Relaxed structures: Ti3Co3GeSi2

The amount of As in Ti3Co3GeSi2 was varied, by putting it in place of one Si atom in cells of 27 and 18 atoms. In each cell the atoms and the lattice relaxed.

Ti3Co3GeSi2 (P-62m), relaxed in LDA (Quantum ESPRESSO):
{"group": "P-62m", "cell": {"a": 5.917, "c": 3.704}, "sites": [["Co", "3f", 0, 0.753, 0], ["Ge", "1b", 0, 0, 0.5], ["Si", "2c", "1/3", "2/3", 0], ["Ti", "3g", 0, 0.4412, 0.5]]}

As substituting for Si in Ti3Co3GeSi2 (P-62m), 16.7% As, relaxed in LDA (Quantum ESPRESSO):
{"group": "R3", "cell": {"a": 10.283, "c": 11.084}, "sites": [["As", "3a", 0, 0, 0.6656], ["Co", "9b", 0.1628, 0.4118, 0.3334], ["Co", "9b", 0.1649, 0.4163, 0.6655], ["Co", "9b", 0.1657, 0.4158, 0.0012], ["Ge", "9b", 0.0029, 0.3354, 0.8333], ["Si", "3a", 0, 0, 0.0009], ["Si", "3a", 0, 0, 0.3335], ["Si", "9b", 0.0001, 0.6656, 0.3333], ["Ti", "9b", 0.0395, 0.8525, 0.1675], ["Ti", "9b", 0.042, 0.8538, 0.8351], ["Ti", "9b", 0.0445, 0.8537, 0.4974]]}

As substituting for Si in Ti3Co3GeSi2 (P-62m), 25% As, relaxed in LDA (Quantum ESPRESSO):
{"group": "P-6", "cell": {"a": 5.949, "c": 7.38}, "sites": [["As", "1e", "2/3", "1/3", 0], ["Co", "3j", 0.005, 0.7571, 0], ["Co", "3k", 0.0006, 0.7525, 0.5], ["Ge", "2g", 0, 0, 0.2506], ["Si", "1c", "1/3", "2/3", 0], ["Si", "1d", "1/3", "2/3", 0.5], ["Si", "1f", "2/3", "1/3", 0.5], ["Ti", "6l", 0.0031, 0.4368, 0.2526]]}
